Crystal record: SnCd4S3Se2 (C2/m)

SnCd4S3Se2 was built from PbCd4S3Se2 (C2/m; itself made from CdS by substitution) by replacing Pb by Sn.

How was it computed?
The geometry is from r2SCAN (VASP, 450 eV cutoff) under symmetry constraints. Single-point runs followed with the hybrid HSE06 (VASP). Values from PBEsol (VASP) and the machine-learned potential PET-OMat-S follow a separate relaxation.

Computing times, on virtual CPUs of a shared Intel Xeon server
Method | k-points | One run
r2SCAN (VASP) | 8×8×8 | not given
r2SCAN (GPAW) | 8×8×8 | 27 min on 8 CPUs
PBEsol (VASP) | 8×8×8 | not given
HSE06 (VASP) | 5×5×5 | not given
PET-OMat-S | n/a | under 1 s on 1 CPU
One run is the wall time to compute the 10-atom cell from scratch, at fixed geometry with those k-points, plus any analysis of its bands, orbitals and charges, which differs between methods.

The formation energy's elemental references include the S8 molecule.

What does the calculation predict?
Property | r2SCAN | HSE06 | PBEsol | PET-OMat-S
Band gap (eV) | 0.09 | 0.41 | 0.00 | n/a
Formation energy (eV/atom) | −0.631 | n/a | −0.507 | −0.480
Volume per atom (Å³) | 22.19 | n/a | 21.50 | 22.82
Bulk modulus (GPa) | n/a | n/a | n/a | 59

What is known of its stability?
At 0 K, PET-OMat-S finds it unstable, with imaginary vibration in a supercell of 40 atoms (down to 35i cm⁻¹).

Where are the atoms?
data_SnCd4S3Se2
_symmetry_space_group_name_H-M 'C2/m'
_symmetry_Int_Tables_number 12
_cell_length_a 13.169
_cell_length_b 3.976
_cell_length_c 9.718
_cell_angle_alpha 90
_cell_angle_beta 119.3
_cell_angle_gamma 90
loop_
_atom_site_label
_atom_site_fract_x
_atom_site_fract_y
_atom_site_fract_z
S1 0.6033 0 0.3928
S2 0 0 0
Se1 0.7935 0 0.1923
Cd1 0.1961 0 0.2978
Cd2 0.409 0 0.1019
Sn1 0 0 0.5

Sn has 4 S at 2.88 and 2 Se at 2.89 Å.